Relaxed structures: RuGe

Films of RuGe with (110) faces were cut to different thicknesses. Each has the bulk's composition, and bare surfaces. The in-plane lattice was held at the bulk's, and all atoms relaxed.

The (110) surface of RuGe (Pm-3m), 4.2 Å film, relaxed in r2SCAN (VASP):
4
Lattice="3.0127 0 0 0 4.2606 0 0 0 15.1217" pbc="T T F"
Ge 1.506 0 6.466
Ru 0 2.13 6.573
Ru 0 0 8.549
Ge 1.506 2.13 8.655

The (110) surface of RuGe (Pm-3m), 4.2 Å film, relaxed in PBEsol (GPAW):
4
Lattice="3.0019 0 0 0 4.2453 0 0 0 15.1217" pbc="T T F"
Ge 1.501 0 6.464
Ru 0 2.123 6.574
Ru 0 0 8.547
Ge 1.501 2.123 8.658

The (110) surface of RuGe (Pm-3m), 4.2 Å film, relaxed in LDA (VASP):
4
Lattice="2.9915 0 0 0 4.2307 0 0 0 15.1217" pbc="T T F"
Ge 1.496 0 6.462
Ru 0 2.115 6.583
Ru 0 0 8.538
Ge 1.496 2.115 8.659

The (110) surface of RuGe (Pm-3m), 8.5 Å film, relaxed in r2SCAN (VASP):
8
Lattice="3.0127 0 0 0 4.2606 0 0 0 19.365" pbc="T T F"
Ge 1.506 0 6.43
Ru 0 2.13 6.592
Ge 1.506 2.13 8.605
Ru 0 0 8.654
Ru 0 2.13 10.711
Ge 1.506 0 10.76
Ru 0 0 12.773
Ge 1.506 2.13 12.935

The (110) surface of RuGe (Pm-3m), 8.5 Å film, relaxed in LDA (VASP):
8
Lattice="2.9915 0 0 0 4.2307 0 0 0 19.365" pbc="T T F"
Ge 1.496 0 6.438
Ru 0 2.115 6.616
Ge 1.496 2.115 8.615
Ru 0 0 8.661
Ru 0 2.115 10.704
Ge 1.496 0 10.75
Ru 0 0 12.749
Ge 1.496 2.115 12.927

The (110) surface of RuGe (Pm-3m), 12.7 Å film, relaxed in r2SCAN (VASP):
12
Lattice="3.0127 0 0 0 4.2606 0 0 0 23.6083" pbc="T T F"
Ge 1.506 0 6.391
Ru 0 2.13 6.619
Ge 1.506 2.13 8.606
Ru 0 0 8.672
Ge 1.506 0 10.739
Ru 0 2.13 10.749
Ru 0 0 12.86
Ge 1.506 2.13 12.869
Ru 0 2.13 14.936
Ge 1.506 0 15.003
Ru 0 0 16.989
Ge 1.506 2.13 17.217

The (110) surface of RuGe (Pm-3m), 12.7 Å film, relaxed in LDA (VASP):
12
Lattice="2.9915 0 0 0 4.2307 0 0 0 23.6083" pbc="T T F"
Ge 1.496 0 6.426
Ru 0 2.115 6.652
Ge 1.496 2.115 8.63
Ru 0 0 8.684
Ge 1.496 0 10.745
Ru 0 2.115 10.752
Ru 0 0 12.856
Ge 1.496 2.115 12.863
Ru 0 2.115 14.924
Ge 1.496 0 14.978
Ru 0 0 16.957
Ge 1.496 2.115 17.182

The (110) surface of RuGe (Pm-3m), 17.0 Å film, relaxed in r2SCAN (VASP):
16
Lattice="3.0127 0 0 0 4.2606 0 0 0 27.8515" pbc="T T F"
Ge 1.506 0 6.368
Ru 0 2.13 6.615
Ge 1.506 2.13 8.595
Ru 0 0 8.667
Ge 1.506 0 10.728
Ru 0 2.13 10.754
Ru 0 0 12.874
Ge 1.506 2.13 12.857
Ge 1.506 0 14.994
Ru 0 2.13 14.978
Ru 0 0 17.098
Ge 1.506 2.13 17.124
Ru 0 2.13 19.184
Ge 1.506 0 19.257
Ru 0 0 21.237
Ge 1.506 2.13 21.483

The (110) surface of RuGe (Pm-3m), 17.0 Å film, relaxed in PBEsol (GPAW):
16
Lattice="3.0019 0 0 0 4.2453 0 0 0 27.8515" pbc="T T F"
Ge 1.501 0 6.398
Ru 0 2.123 6.635
Ge 1.501 2.123 8.615
Ru 0 0 8.679
Ge 1.501 0 10.739
Ru 0 2.123 10.76
Ru 0 0 12.875
Ge 1.501 2.123 12.862
Ge 1.501 0 14.99
Ru 0 2.123 14.976
Ru 0 0 17.091
Ge 1.501 2.123 17.113
Ge 1.501 0 19.237
Ru 0 2.123 19.172
Ru 0 0 21.216
Ge 1.501 2.123 21.453

The (110) surface of RuGe (Pm-3m), 17.0 Å film, relaxed in LDA (VASP):
16
Lattice="2.9915 0 0 0 4.2307 0 0 0 27.8515" pbc="T T F"
Ge 1.496 0 6.422
Ru 0 2.115 6.67
Ge 1.496 2.115 8.636
Ru 0 0 8.703
Ge 1.496 0 10.751
Ru 0 2.115 10.775
Ru 0 0 12.88
Ge 1.496 2.115 12.866
Ge 1.496 0 14.985
Ru 0 2.115 14.971
Ru 0 0 17.077
Ge 1.496 2.115 17.101
Ru 0 2.115 19.149
Ge 1.496 0 19.215
Ru 0 0 21.182
Ge 1.496 2.115 21.429
